Monoclinic HfLi2AgAuHg from first principles

This crystal was built from HfAu4Zn (C2/m) by replacing Zn by Hg, then replacing 50% of the Au by Li in an ordered pattern, then making a 1 + 1 superlattice of Au and Ag (010) planes (on the ordered crystal's own axes).

How was it computed?
We optimised the atoms and lattice with plane-wave r2SCAN in our DFT code, keeping the symmetry. For comparison we relaxed it with the hybrid HSE06 (our DFT code), PBEsol (our DFT code) and the machine-learned potential PET-MAD-S 1.6.

Computing times, on virtual CPUs of a shared AMD EPYC server
Method | k-points | One run
r2SCAN (our DFT code) | 10×5×4 | 3.6 min on 1 CPU
r2SCAN (VASP) | 10×5×4 | not given
PBEsol (our DFT code) | 10×5×4 | 2 min on 1 CPU
r2SCAN+SOC (our DFT code) | 10×5×4 | 2.6 min on 6 CPUs
TM (VASP) | 10×5×4 | not given
HISS (our DFT code) | 10×5×4 | 2 min on 8 CPUs
HSE06 (our DFT code) | 10×5×4 | 2 min on 8 CPUs
PET-MAD-S 1.6 | n/a | under 1 s on 1 CPU
One run is the wall time to compute the 12-atom cell from scratch, at fixed geometry with those k-points, plus any analysis of its bands, orbitals and charges, which differs between methods.

HSE06 tends to make a metal's bands too wide and its moments too large, so a GGA is often nearer to measurement. The density of states is a broadened average over interpolated bands, and can be 20% or more from the value at the Fermi level itself.

What does the calculation predict?
Property | r2SCAN | HSE06 | PBEsol | PET-MAD-S 1.6
Formation energy (eV/atom) | −0.177 | −0.165 | −0.203 | −0.183
Volume per atom (Å³) | 17.95 | 18.06 | 17.36 | 17.86
Bulk modulus (GPa) | n/a | n/a | n/a | 58
Density of states within 0.4 eV of E_F (states/eV per atom) | 0.38 | 0.31 | 0.40 | n/a

It has no band gap in r2SCAN. It has none in HISS or HSE06 either.

What is known of its stability?
At 0 K, PET-MAD-S 1.6 finds no imaginary vibration in a supercell of 48 atoms.

Where are the atoms?
The crystal is monoclinic (Pm). Its primitive cell in POSCAR format:
HfLi2AgAuHg
1.0
0 0 3.2907
7.0454 0.0043 0
-3.1339 9.2897 0
Hg Hf Li Ag Au
2 2 4 2 2
Direct
0 0.5258 0.9818
0.5 0.5321 0.4949
0 0.9746 0.0241
0.5 0.9667 0.5078
0 0.2066 0.3395
0.5 0.1978 0.8418
0 0.613 0.2912
0.5 0.6257 0.7998
0 0.8746 0.7156
0 0.307 0.6482
0.5 0.8718 0.2157
0.5 0.3044 0.1395